Relaxed structures: Sr2HfZrO6

In Sr2HfZrO6 at 5 GPa, every Zr atom was replaced by Ge or Pb. Each began in the structure of Sr2HfZrO6, and the atoms and the lattice relaxed at 5 GPa within its symmetry.

Sr2HfGeO6 (Fm-3m), at 5 GPa, relaxed in PBEsol (GPAW):
{"group": "Fm-3m", "cell": {"a": 7.836}, "sites": [["Ge", "4b", 0, 0, 0.5], ["Hf", "4a", 0, 0, 0], ["O", "24e", 0, 0, 0.2599], ["Sr", "8c", 0.25, 0.25, 0.25]]}

Sr2HfPbO6 (Fm-3m), at 5 GPa, relaxed in PBEsol (GPAW):
{"group": "Fm-3m", "cell": {"a": 8.239}, "sites": [["Hf", "4a", 0, 0, 0], ["O", "24e", 0, 0, 0.2461], ["Pb", "4b", 0, 0, 0.5], ["Sr", "8c", 0.25, 0.25, 0.25]]}
